Crystal record: Ru2AgAu3O10 (Pmm2)

This crystal was derived from RuCu2O5 (Cm) by replacing Cu by Ag, then replacing 75% of the Ag by Au in an ordered pattern.

Structure relaxed by r2SCAN+D3(BJ) in the program VASP. Relaxed separately: rev-vdW-DF2 (VASP).

Computing times, on virtual CPUs of a shared Intel Xeon server
Method | k-points | One run
r2SCAN+D3(BJ) (VASP) | 6×6×5 | not given
rev-vdW-DF2 (VASP) | 6×6×5 | not given
HSE06+D3(BJ) (VASP) | 3×3×3 | not given
PBEsol+DMFT (w2dynamics) | 6×6×6 | 28 min on 8 CPUs
One run is the wall time to compute the 16-atom cell from scratch, at fixed geometry with those k-points, plus any analysis of its bands, orbitals and charges, which differs between methods. DMFT's k-points and times are for primitive cells, which can have fewer atoms, and one run covers its bands and all the iterations of its loop.

A machine-learned potential finds that this structure, once disturbed, distorts and gains at least 12 meV per atom. The density of states is a broadened average over interpolated bands, and can be 20% or more from the value at the Fermi level itself.

The crystal is orthorhombic, Pmm2 (No. 25), with a = 5.819 Å, b = 6.232 Å, c = 6.414 Å. Its sites are O 4i (0.219, 0.195, 0.001), 4i (0.289, 0.300, 0.501), 1a (0, 0, 0.635), 1d (1/2, 1/2, 0.133); Au 1c (1/2, 0, 0.014), 1b (0, 1/2, 0.518), 1c (1/2, 0, 0.517); Ag 1b (0, 1/2, 0.037); Ru 1a (0, 0, 0.893), 1d (1/2, 1/2, 0.392).

Formation energy (eV/atom): r2SCAN+D3(BJ) gives −0.415, rev-vdW-DF2 gives −0.457
Volume per atom (Å³): r2SCAN+D3(BJ) gives 14.54, rev-vdW-DF2 gives 14.78
Density of states within 0.4 eV of E_F (states/eV per atom): r2SCAN+D3(BJ) gives 0.16, rev-vdW-DF2 gives 0.26

It has no band gap in r2SCAN+D3(BJ), and the states at the Fermi level are mainly Au d and O p. Dynamical mean-field theory (PBEsol+DMFT in w2dynamics; U = 4.8 eV and J = 0.62 eV on Ru d; a static U of 8 eV on O p) describes the paramagnet at 600 K. Such results depend on U and J, and some true Mott insulators stay metals. The paramagnet is a Fermi liquid. It has a mass enhancement of 1.0 and no large unscreened d moment.